Crystal record: CsRbBr2F12 (R-3m)

This crystal was modelled from KBrF6 (R-3m) by replacing K by Cs, then replacing 50% of the Cs by Rb in an ordered pattern.

Method
The geometry is from HSE06 (VASP, 520 eV cutoff) under symmetry constraints. Values from r2SCAN (VASP) and the machine-learned potential PET-MAD-S 1.6 follow a separate relaxation.

Computing times, on virtual CPUs of a shared Intel Xeon server
Method | k-points | One run
HSE06 (VASP) | 3×3×3 | 9.9 min on 16 CPUs
r2SCAN (VASP) | 4×4×4 | 3.6 min on 4 CPUs
LAK (VASP) | 4×4×4 | 12 min on 2 CPUs
TM (VASP) | 4×4×4 | 7.6 min on 2 CPUs
r2SCANh (VASP) | 2×2×2 | 2.7 min on 6 CPUs
PET-MAD-S 1.6 | n/a | under 1 s on 1 CPU
One run is the wall time to compute the 16-atom cell from scratch, at fixed geometry with those k-points, plus any analysis of its bands, orbitals and charges, which differs between methods. Semilocal runs correct the energies, forces and stresses of HSE06 (VASP) for a coarse k-mesh, and a single run's time leaves them out.

The formation energy's elemental references include the Br2 molecule. The HSE06 k-mesh is coarse, which can put its gap about 0.05 eV off.

Properties
Band gap (eV): HSE06 gives 5.39, r2SCAN gives 4.23
Formation energy (eV/atom): HSE06 gives −1.456, r2SCAN gives −1.618, PET-MAD-S 1.6 gives −1.628
Volume per atom (Å³): HSE06 gives 18.41, r2SCAN gives 17.28, PET-MAD-S 1.6 gives 17.43
Bulk modulus (GPa): PET-MAD-S 1.6 gives 17

In HSE06 the gap is nearly direct in this ordered cell; the valence edge is mainly F p.

Stability
At 0 K, PET-MAD-S 1.6 finds it unstable, with imaginary vibration at the zone centre (down to 44i cm⁻¹).

Structure
The crystal is trigonal (R-3m). Its primitive cell in POSCAR format:
CsRbBr2F12
1.0
0 4.6228 5.3046
4.0035 2.3114 -5.3046
-4.0035 2.3114 -5.3046
F Rb Cs Br
12 1 1 2
Direct
0.2033 0.7967 0.4684
0.7174 0.2826 0.9594
0.2826 0.7174 0.0406
0.7967 0.2033 0.5316
0.5316 0.7967 0.7967
0.0406 0.2826 0.2826
0.9594 0.7174 0.7174
0.4684 0.2033 0.2033
0.2033 0.4684 0.7967
0.7174 0.9594 0.2826
0.2826 0.0406 0.7174
0.7967 0.5316 0.2033
0 0 0
0.5 0.5 0.5
0.2445 0.7555 0.7555
0.7555 0.2445 0.2445